Relaxed structures: YSc2InN4

Biaxial strain was applied to YSc2InN4 in the (001) plane. Positive strain is tensile. The atoms and the rest of the lattice relaxed, so that the only stress is the imposed one.

YSc2InN4 (I-4m2), +0.75% biaxial strain in the (001) plane, relaxed in PBEsol (VASP):
{"group": "I-4m2", "cell": {"a": 4.663, "c": 9.196}, "sites": [["In", "2c", 0, 0.5, 0.25], ["N", "4e", 0, 0, 0.2586], ["N", "4f", 0, 0.5, 0.5113], ["Sc", "2b", 0, 0, 0.5], ["Sc", "2d", 0, 0.5, 0.75], ["Y", "2a", 0, 0, 0]]}

YSc2InN4 (I-4m2), +1.5% biaxial strain in the (001) plane, relaxed in PBEsol (VASP):
{"group": "I-4m2", "cell": {"a": 4.698, "c": 9.153}, "sites": [["In", "2c", 0, 0.5, 0.25], ["N", "4e", 0, 0, 0.2587], ["N", "4f", 0, 0.5, 0.5107], ["Sc", "2b", 0, 0, 0.5], ["Sc", "2d", 0, 0.5, 0.75], ["Y", "2a", 0, 0, 0]]}

YSc2InN4 (I-4m2), +2.25% biaxial strain in the (001) plane, relaxed in PBEsol (VASP):
{"group": "I-4m2", "cell": {"a": 4.732, "c": 9.112}, "sites": [["In", "2c", 0, 0.5, 0.25], ["N", "4e", 0, 0, 0.2587], ["N", "4f", 0, 0.5, 0.5102], ["Sc", "2b", 0, 0, 0.5], ["Sc", "2d", 0, 0.5, 0.75], ["Y", "2a", 0, 0, 0]]}

YSc2InN4 (I-4m2), +2.25% biaxial strain in the (001) plane, other dimensions held, relaxed in PBEsol (VASP):
{"group": "I-4m2", "cell": {"a": 4.732, "c": 9.241}, "sites": [["In", "2c", 0, 0.5, 0.25], ["N", "4e", 0, 0, 0.2587], ["N", "4f", 0, 0.5, 0.5111], ["Sc", "2b", 0, 0, 0.5], ["Sc", "2d", 0, 0.5, 0.75], ["Y", "2a", 0, 0, 0]]}
